Relaxed structures: LiTaIrAl

In LiTaIrAl, every Ta atom was replaced by V or Nb. Each began in the structure of LiTaIrAl, and the atoms and the lattice relaxed within its symmetry.

LiTaIrAl (F-43m), relaxed in PBEsol (our DFT code):
{"group": "F-43m", "cell": {"a": 6.107}, "sites": [["Al", "4d", 0.25, 0.25, 0.75], ["Ir", "4b", 0, 0, 0.5], ["Li", "4a", 0, 0, 0], ["Ta", "4c", 0.25, 0.25, 0.25]]}

LiTaIrAl (F-43m), relaxed in optB86b-vdW (VASP):
{"group": "F-43m", "cell": {"a": 6.14}, "sites": [["Al", "4d", 0.25, 0.25, 0.75], ["Ir", "4b", 0, 0, 0.5], ["Li", "4a", 0, 0, 0], ["Ta", "4c", 0.25, 0.25, 0.25]]}

LiTaIrAl (F-43m), relaxed in SCAN+rVV10 (VASP):
{"group": "F-43m", "cell": {"a": 6.075}, "sites": [["Al", "4d", 0.25, 0.25, 0.75], ["Ir", "4b", 0, 0, 0.5], ["Li", "4a", 0, 0, 0], ["Ta", "4c", 0.25, 0.25, 0.25]]}

LiTaIrAl (F-43m), relaxed in MS2 (GPAW):
{"group": "F-43m", "cell": {"a": 6.109}, "sites": [["Al", "4d", 0.25, 0.25, 0.75], ["Ir", "4b", 0, 0, 0.5], ["Li", "4a", 0, 0, 0], ["Ta", "4c", 0.25, 0.25, 0.25]]}

LiTaIrAl (F-43m), relaxed in HISS (our DFT code):
{"group": "F-43m", "cell": {"a": 6.095}, "sites": [["Al", "4d", 0.25, 0.25, 0.75], ["Ir", "4b", 0, 0, 0.5], ["Li", "4a", 0, 0, 0], ["Ta", "4c", 0.25, 0.25, 0.25]]}

LiTaIrAl (F-43m), relaxed in HSE06 (VASP):
{"group": "F-43m", "cell": {"a": 6.11}, "sites": [["Al", "4d", 0.25, 0.25, 0.75], ["Ir", "4b", 0, 0, 0.5], ["Li", "4a", 0, 0, 0], ["Ta", "4c", 0.25, 0.25, 0.25]]}

LiVIrAl (F-43m), relaxed in PBEsol (our DFT code):
{"group": "F-43m", "cell": {"a": 5.925}, "sites": [["Al", "4d", 0.25, 0.25, 0.75], ["Ir", "4b", 0, 0, 0.5], ["Li", "4a", 0, 0, 0], ["V", "4c", 0.25, 0.25, 0.25]]}

LiVIrAl (F-43m), relaxed in optB86b-vdW (VASP):
{"group": "F-43m", "cell": {"a": 5.96}, "sites": [["Al", "4d", 0.25, 0.25, 0.75], ["Ir", "4b", 0, 0, 0.5], ["Li", "4a", 0, 0, 0], ["V", "4c", 0.25, 0.25, 0.25]]}

LiVIrAl (F-43m), relaxed in SCAN+rVV10 (VASP):
{"group": "F-43m", "cell": {"a": 5.907}, "sites": [["Al", "4d", 0.25, 0.25, 0.75], ["Ir", "4b", 0, 0, 0.5], ["Li", "4a", 0, 0, 0], ["V", "4c", 0.25, 0.25, 0.25]]}

LiVIrAl (F-43m), relaxed in MS2 (GPAW):
{"group": "F-43m", "cell": {"a": 5.946}, "sites": [["Al", "4d", 0.25, 0.25, 0.75], ["Ir", "4b", 0, 0, 0.5], ["Li", "4a", 0, 0, 0], ["V", "4c", 0.25, 0.25, 0.25]]}

LiVIrAl (F-43m), relaxed in HISS (our DFT code):
{"group": "F-43m", "cell": {"a": 5.907}, "sites": [["Al", "4d", 0.25, 0.25, 0.75], ["Ir", "4b", 0, 0, 0.5], ["Li", "4a", 0, 0, 0], ["V", "4c", 0.25, 0.25, 0.25]]}

LiVIrAl (F-43m), relaxed in HSE06 (VASP):
{"group": "F-43m", "cell": {"a": 5.927}, "sites": [["Al", "4d", 0.25, 0.25, 0.75], ["Ir", "4b", 0, 0, 0.5], ["Li", "4a", 0, 0, 0], ["V", "4c", 0.25, 0.25, 0.25]]}

LiVIrAl (F-43m), relaxed in LDA (SIESTA):
{"group": "F-43m", "cell": {"a": 5.882}, "sites": [["Al", "4d", 0.25, 0.25, 0.75], ["Ir", "4b", 0, 0, 0.5], ["Li", "4a", 0, 0, 0], ["V", "4c", 0.25, 0.25, 0.25]]}

LiNbIrAl (F-43m), relaxed in r2SCAN (our DFT code):
{"group": "F-43m", "cell": {"a": 6.139}, "sites": [["Al", "4d", 0.25, 0.25, 0.75], ["Ir", "4b", 0, 0, 0.5], ["Li", "4a", 0, 0, 0], ["Nb", "4c", 0.25, 0.25, 0.25]]}

LiNbIrAl (F-43m), relaxed in optB86b-vdW (VASP):
{"group": "F-43m", "cell": {"a": 6.153}, "sites": [["Al", "4d", 0.25, 0.25, 0.75], ["Ir", "4b", 0, 0, 0.5], ["Li", "4a", 0, 0, 0], ["Nb", "4c", 0.25, 0.25, 0.25]]}

LiNbIrAl (F-43m), relaxed in SCAN+rVV10 (VASP):
{"group": "F-43m", "cell": {"a": 6.094}, "sites": [["Al", "4d", 0.25, 0.25, 0.75], ["Ir", "4b", 0, 0, 0.5], ["Li", "4a", 0, 0, 0], ["Nb", "4c", 0.25, 0.25, 0.25]]}

LiNbIrAl (F-43m), relaxed in MS2 (GPAW):
{"group": "F-43m", "cell": {"a": 6.121}, "sites": [["Al", "4d", 0.25, 0.25, 0.75], ["Ir", "4b", 0, 0, 0.5], ["Li", "4a", 0, 0, 0], ["Nb", "4c", 0.25, 0.25, 0.25]]}

LiNbIrAl (F-43m), relaxed in HISS (our DFT code):
{"group": "F-43m", "cell": {"a": 6.097}, "sites": [["Al", "4d", 0.25, 0.25, 0.75], ["Ir", "4b", 0, 0, 0.5], ["Li", "4a", 0, 0, 0], ["Nb", "4c", 0.25, 0.25, 0.25]]}

LiNbIrAl (F-43m), relaxed in HSE06 (VASP):
{"group": "F-43m", "cell": {"a": 6.112}, "sites": [["Al", "4d", 0.25, 0.25, 0.75], ["Ir", "4b", 0, 0, 0.5], ["Li", "4a", 0, 0, 0], ["Nb", "4c", 0.25, 0.25, 0.25]]}

LiNbIrAl (F-43m), relaxed in LDA (SIESTA):
{"group": "F-43m", "cell": {"a": 6.071}, "sites": [["Al", "4d", 0.25, 0.25, 0.75], ["Ir", "4b", 0, 0, 0.5], ["Li", "4a", 0, 0, 0], ["Nb", "4c", 0.25, 0.25, 0.25]]}

LiVIrAl (F-43m), held on the lattice of LiTaIrAl, relaxed in r2SCAN (our DFT code):
{"group": "F-43m", "cell": {"a": 6.128}, "sites": [["Al", "4d", 0.25, 0.25, 0.75], ["Ir", "4b", 0, 0, 0.5], ["Li", "4a", 0, 0, 0], ["V", "4c", 0.25, 0.25, 0.25]]}

LiVIrAl (F-43m), held on the lattice of LiTaIrAl, relaxed in PBEsol (our DFT code):
{"group": "F-43m", "cell": {"a": 6.107}, "sites": [["Al", "4d", 0.25, 0.25, 0.75], ["Ir", "4b", 0, 0, 0.5], ["Li", "4a", 0, 0, 0], ["V", "4c", 0.25, 0.25, 0.25]]}

LiVIrAl (F-43m), held on the lattice of LiTaIrAl, relaxed in optB86b-vdW (VASP):
{"group": "F-43m", "cell": {"a": 6.14}, "sites": [["Al", "4d", 0.25, 0.25, 0.75], ["Ir", "4b", 0, 0, 0.5], ["Li", "4a", 0, 0, 0], ["V", "4c", 0.25, 0.25, 0.25]]}

LiVIrAl (F-43m), held on the lattice of LiTaIrAl, relaxed in SCAN+rVV10 (VASP):
{"group": "F-43m", "cell": {"a": 6.075}, "sites": [["Al", "4d", 0.25, 0.25, 0.75], ["Ir", "4b", 0, 0, 0.5], ["Li", "4a", 0, 0, 0], ["V", "4c", 0.25, 0.25, 0.25]]}

LiVIrAl (F-43m), held on the lattice of LiTaIrAl, relaxed in MS2 (GPAW):
{"group": "F-43m", "cell": {"a": 6.109}, "sites": [["Al", "4d", 0.25, 0.25, 0.75], ["Ir", "4b", 0, 0, 0.5], ["Li", "4a", 0, 0, 0], ["V", "4c", 0.25, 0.25, 0.25]]}

LiVIrAl (F-43m), held on the lattice of LiTaIrAl, relaxed in HISS (our DFT code):
{"group": "F-43m", "cell": {"a": 6.095}, "sites": [["Al", "4d", 0.25, 0.25, 0.75], ["Ir", "4b", 0, 0, 0.5], ["Li", "4a", 0, 0, 0], ["V", "4c", 0.25, 0.25, 0.25]]}

LiVIrAl (F-43m), held on the lattice of LiTaIrAl, relaxed in HSE06 (VASP):
{"group": "F-43m", "cell": {"a": 6.11}, "sites": [["Al", "4d", 0.25, 0.25, 0.75], ["Ir", "4b", 0, 0, 0.5], ["Li", "4a", 0, 0, 0], ["V", "4c", 0.25, 0.25, 0.25]]}

LiVIrAl (F-43m), held on the lattice of LiTaIrAl, relaxed in LDA (SIESTA):
{"group": "F-43m", "cell": {"a": 6.06}, "sites": [["Al", "4d", 0.25, 0.25, 0.75], ["Ir", "4b", 0, 0, 0.5], ["Li", "4a", 0, 0, 0], ["V", "4c", 0.25, 0.25, 0.25]]}
